Relaxed structures: Cu2HgSnTe4

Shear strain was applied to Cu2HgSnTe4 between [110] and [001]. The strain is the decrease of the right angle between them, in hundredths of a radian. Only the atoms relaxed in the strained cells.

Cu2HgSnTe4 (I-42m), +0.75% shear strain between [110] and [001], relaxed in r2SCAN (our DFT code):
{"group": "Cm", "cell": {"a": 8.851, "b": 8.851, "c": 7.577, "beta": 125.31}, "sites": [["Cu", "4b", 0.0001, 0.2499, 0.5], ["Hg", "2a", 0.0012, 0, 0], ["Sn", "2a", 0.0006, 0.5, 0], ["Te", "2a", 0.3893, 0.5, 0.2847], ["Te", "2a", 0.3949, 0, 0.2851], ["Te", "4b", 0.3568, 0.2473, 0.7151]]}

Cu2HgSnTe4 (I-42m), +0.75% shear strain between [110] and [001], relaxed in PBEsol (our DFT code):
{"group": "Cm", "cell": {"a": 8.769, "b": 8.768, "c": 7.513, "beta": 125.27}, "sites": [["Cu", "4b", 0.0003, 0.25, 0.5], ["Hg", "2a", 0.0011, 0, 0], ["Sn", "2a", 0.0006, 0.5, 0], ["Te", "2a", 0.3923, 0.5, 0.2874], ["Te", "2a", 0.3944, 0, 0.2877], ["Te", "4b", 0.3555, 0.249, 0.7125]]}

Cu2HgSnTe4 (I-42m), +0.75% shear strain between [110] and [001], relaxed in r2SCAN+D3(BJ) (our DFT code):
{"group": "Cm", "cell": {"a": 8.791, "b": 8.791, "c": 7.532, "beta": 125.28}, "sites": [["Cu", "4b", 0.5, 0.2501, 0.5], ["Hg", "2a", 0.0015, 0, 0], ["Sn", "2a", 0.0008, 0.5, 0], ["Te", "2a", 0.3897, 0.5, 0.2848], ["Te", "2a", 0.3949, 0, 0.2854], ["Te", "4b", 0.3565, 0.2475, 0.7149]]}

Cu2HgSnTe4 (I-42m), +1.5% shear strain between [110] and [001], relaxed in r2SCAN (our DFT code):
{"group": "Cm", "cell": {"a": 8.851, "b": 8.851, "c": 7.55, "beta": 125.02}, "sites": [["Cu", "4b", 0, 0.2498, 0.5], ["Hg", "2a", 0.0028, 0, 0], ["Sn", "2a", 0.0014, 0.5, 0.9999], ["Te", "2a", 0.389, 0.5, 0.2844], ["Te", "2a", 0.395, 0, 0.2854], ["Te", "4b", 0.3559, 0.2473, 0.7152]]}

Cu2HgSnTe4 (I-42m), +1.5% shear strain between [110] and [001], relaxed in PBEsol (our DFT code):
{"group": "Cm", "cell": {"a": 8.769, "b": 8.768, "c": 7.486, "beta": 124.99}, "sites": [["Cu", "4b", 0.0004, 0.2499, 0.5], ["Hg", "2a", 0.0023, 0, 0], ["Sn", "2a", 0.0012, 0.5, 0.9999], ["Te", "2a", 0.3919, 0.5, 0.2872], ["Te", "2a", 0.3942, 0, 0.2879], ["Te", "4b", 0.3548, 0.2491, 0.7125]]}

Cu2HgSnTe4 (I-42m), +1.5% shear strain between [110] and [001], relaxed in r2SCAN+D3(BJ) (our DFT code):
{"group": "Cm", "cell": {"a": 8.792, "b": 8.791, "c": 7.505, "beta": 124.99}, "sites": [["Cu", "4b", 0.4999, 0.2502, 0.5], ["Hg", "2a", 0.0031, 0, 0.9999], ["Sn", "2a", 0.0015, 0.5, 0.9999], ["Te", "2a", 0.3894, 0.5, 0.2844], ["Te", "2a", 0.395, 0, 0.2857], ["Te", "4b", 0.3556, 0.2475, 0.715]]}

Cu2HgSnTe4 (I-42m), +2.25% shear strain between [110] and [001], relaxed in r2SCAN (our DFT code):
{"group": "Cm", "cell": {"a": 8.852, "b": 8.851, "c": 7.523, "beta": 124.74}, "sites": [["Cu", "4b", 0.0003, 0.2498, 0.5], ["Hg", "2a", 0.0038, 0, 0], ["Sn", "2a", 0.0019, 0.5, 0.9998], ["Te", "2a", 0.3884, 0.5, 0.2842], ["Te", "2a", 0.3946, 0, 0.2855], ["Te", "4b", 0.3553, 0.2473, 0.7152]]}

Cu2HgSnTe4 (I-42m), +2.25% shear strain between [110] and [001], relaxed in PBEsol (our DFT code):
{"group": "Cm", "cell": {"a": 8.769, "b": 8.768, "c": 7.459, "beta": 124.7}, "sites": [["Cu", "4b", 0.0008, 0.2499, 0.5], ["Hg", "2a", 0.0032, 0, 0.0001], ["Sn", "2a", 0.0017, 0.5, 0.9999], ["Te", "2a", 0.3914, 0.5, 0.2871], ["Te", "2a", 0.3937, 0, 0.2879], ["Te", "4b", 0.3542, 0.2491, 0.7125]]}

Cu2HgSnTe4 (I-42m), +2.25% shear strain between [110] and [001], relaxed in r2SCAN+D3(BJ) (our DFT code):
{"group": "Cm", "cell": {"a": 8.792, "b": 8.791, "c": 7.478, "beta": 124.71}, "sites": [["Cu", "4b", 0.4999, 0.2503, 0.5], ["Hg", "2a", 0.0046, 0, 0], ["Sn", "2a", 0.0022, 0.5, 0.9998], ["Te", "2a", 0.389, 0.5, 0.2841], ["Te", "2a", 0.3949, 0, 0.286], ["Te", "4b", 0.3548, 0.2476, 0.7151]]}

Cu2HgSnTe4 (I-42m), +2.25% shear strain between [110] and [001], relaxed in LDA (CP2K):
{"group": "Cm", "cell": {"a": 8.723, "b": 8.723, "c": 7.428, "beta": 124.66}, "sites": [["Cu", "4b", 0.0007, 0.2499, 0.5], ["Hg", "2a", 0.0034, 0, 0.0001], ["Sn", "2a", 0.0017, 0.5, 0.9998], ["Te", "2a", 0.3896, 0.5, 0.2853], ["Te", "2a", 0.3941, 0, 0.2863], ["Te", "4b", 0.355, 0.248, 0.7143]]}
